Relaxed structures: Mg2Zn5STe6

In Mg2Zn5STe6, every Zn atom was replaced by Mn, Cd or Hg. Each began in the structure of Mg2Zn5STe6, and the atoms and the lattice relaxed within its symmetry.

Mg2Zn5STe6 (R3m), relaxed in r2SCANh (our DFT code):
{"group": "R3m", "cell": {"a": 4.312, "c": 74.33}, "sites": [["Mg", "3a", 0, 0, 0.3578], ["Mg", "3a", 0, 0, 0.4961], ["S", "3a", 0, 0, 0.4632], ["Te", "3a", 0, 0, 0.0393], ["Te", "3a", 0, 0, 0.1776], ["Te", "3a", 0, 0, 0.3202], ["Te", "3a", 0, 0, 0.6059], ["Te", "3a", 0, 0, 0.7532], ["Te", "3a", 0, 0, 0.8917], ["Zn", "3a", 0, 0, 0.0748], ["Zn", "3a", 0, 0, 0.2131], ["Zn", "3a", 0, 0, 0.6413], ["Zn", "3a", 0, 0, 0.7886], ["Zn", "3a", 0, 0, 0.9272]]}

Mg2Zn5STe6 (R3m), relaxed in LDA (SIESTA):
{"group": "R3m", "cell": {"a": 4.233, "c": 73.188}, "sites": [["Mg", "3a", 0, 0, 0.3575], ["Mg", "3a", 0, 0, 0.4956], ["S", "3a", 0, 0, 0.4625], ["Te", "3a", 0, 0, 0.0396], ["Te", "3a", 0, 0, 0.1778], ["Te", "3a", 0, 0, 0.3198], ["Te", "3a", 0, 0, 0.6059], ["Te", "3a", 0, 0, 0.7535], ["Te", "3a", 0, 0, 0.8918], ["Zn", "3a", 0, 0, 0.075], ["Zn", "3a", 0, 0, 0.2131], ["Zn", "3a", 0, 0, 0.6413], ["Zn", "3a", 0, 0, 0.7892], ["Zn", "3a", 0, 0, 0.9272]]}

Mg2Mn5STe6 (R3m), spin-polarized, not the ground state, relaxed in PBEsol (our DFT code):
{"group": "R3m", "cell": {"a": 4.368, "c": 75.373}, "sites": [["Mg", "3a", 0, 0, 0.5049], ["Mg", "3a", 0, 0, 0.6418], ["Mn", "3a", 0, 0, 0.0731], ["Mn", "3a", 0, 0, 0.2097], ["Mn", "3a", 0, 0, 0.358], ["Mn", "3a", 0, 0, 0.7882], ["Mn", "3a", 0, 0, 0.9253], ["S", "3a", 0, 0, 0.5372], ["Te", "3a", 0, 0, 0.1089], ["Te", "3a", 0, 0, 0.2459], ["Te", "3a", 0, 0, 0.3938], ["Te", "3a", 0, 0, 0.6788], ["Te", "3a", 0, 0, 0.8237], ["Te", "3a", 0, 0, 0.9608]]}

Mg2Cd5STe6 (R3m), relaxed in PBEsol (our DFT code):
{"group": "R3m", "cell": {"a": 4.514, "c": 77.125}, "sites": [["Cd", "3a", 0, 0, 0.0729], ["Cd", "3a", 0, 0, 0.2101], ["Cd", "3a", 0, 0, 0.3571], ["Cd", "3a", 0, 0, 0.7888], ["Cd", "3a", 0, 0, 0.926], ["Mg", "3a", 0, 0, 0.5042], ["Mg", "3a", 0, 0, 0.6412], ["S", "3a", 0, 0, 0.5357], ["Te", "3a", 0, 0, 0.1092], ["Te", "3a", 0, 0, 0.2465], ["Te", "3a", 0, 0, 0.3933], ["Te", "3a", 0, 0, 0.6773], ["Te", "3a", 0, 0, 0.8252], ["Te", "3a", 0, 0, 0.9624]]}

Mg2Hg5STe6 (R3m), relaxed in PBEsol (our DFT code):
{"group": "R3m", "cell": {"a": 4.536, "c": 77.031}, "sites": [["Hg", "3a", 0, 0, 0.074], ["Hg", "3a", 0, 0, 0.211], ["Hg", "3a", 0, 0, 0.6431], ["Hg", "3a", 0, 0, 0.79], ["Hg", "3a", 0, 0, 0.9271], ["Mg", "3a", 0, 0, 0.359], ["Mg", "3a", 0, 0, 0.4959], ["S", "3a", 0, 0, 0.4643], ["Te", "3a", 0, 0, 0.0374], ["Te", "3a", 0, 0, 0.1746], ["Te", "3a", 0, 0, 0.3227], ["Te", "3a", 0, 0, 0.6067], ["Te", "3a", 0, 0, 0.7534], ["Te", "3a", 0, 0, 0.8908]]}

Mg2Hg5STe6 (R3m), relaxed in LDA (SIESTA):
{"group": "R3m", "cell": {"a": 4.461, "c": 75.584}, "sites": [["Hg", "3a", 0, 0, 0.0729], ["Hg", "3a", 0, 0, 0.2091], ["Hg", "3a", 0, 0, 0.3569], ["Hg", "3a", 0, 0, 0.789], ["Hg", "3a", 0, 0, 0.9254], ["Mg", "3a", 0, 0, 0.5048], ["Mg", "3a", 0, 0, 0.6411], ["S", "3a", 0, 0, 0.5366], ["Te", "3a", 0, 0, 0.1094], ["Te", "3a", 0, 0, 0.2461], ["Te", "3a", 0, 0, 0.3935], ["Te", "3a", 0, 0, 0.6776], ["Te", "3a", 0, 0, 0.8255], ["Te", "3a", 0, 0, 0.9621]]}

Mg2Mn5STe6 (R3m), held on the lattice of Mg2Zn5STe6, spin-polarized, relaxed in r2SCAN (our DFT code):
{"group": "R3m", "cell": {"a": 4.317, "c": 74.365}, "sites": [["Mg", "3a", 0, 0, 0.3586], ["Mg", "3a", 0, 0, 0.495], ["Mn", "3a", 0, 0, 0.0746], ["Mn", "3a", 0, 0, 0.2111], ["Mn", "3a", 0, 0, 0.6425], ["Mn", "3a", 0, 0, 0.7905], ["Mn", "3a", 0, 0, 0.9268], ["S", "3a", 0, 0, 0.4629], ["Te", "3a", 0, 0, 0.0388], ["Te", "3a", 0, 0, 0.1754], ["Te", "3a", 0, 0, 0.3221], ["Te", "3a", 0, 0, 0.6065], ["Te", "3a", 0, 0, 0.7542], ["Te", "3a", 0, 0, 0.8908]]}

Mg2Mn5STe6 (R3m), held on the lattice of Mg2Zn5STe6, spin-polarized, relaxed in PBEsol (our DFT code):
{"group": "R3m", "cell": {"a": 4.283, "c": 73.99}, "sites": [["Mg", "3a", 0, 0, 0.3582], ["Mg", "3a", 0, 0, 0.4947], ["Mn", "3a", 0, 0, 0.075], ["Mn", "3a", 0, 0, 0.2116], ["Mn", "3a", 0, 0, 0.6419], ["Mn", "3a", 0, 0, 0.7909], ["Mn", "3a", 0, 0, 0.9269], ["S", "3a", 0, 0, 0.4622], ["Te", "3a", 0, 0, 0.0395], ["Te", "3a", 0, 0, 0.1761], ["Te", "3a", 0, 0, 0.3213], ["Te", "3a", 0, 0, 0.6062], ["Te", "3a", 0, 0, 0.7544], ["Te", "3a", 0, 0, 0.8911]]}
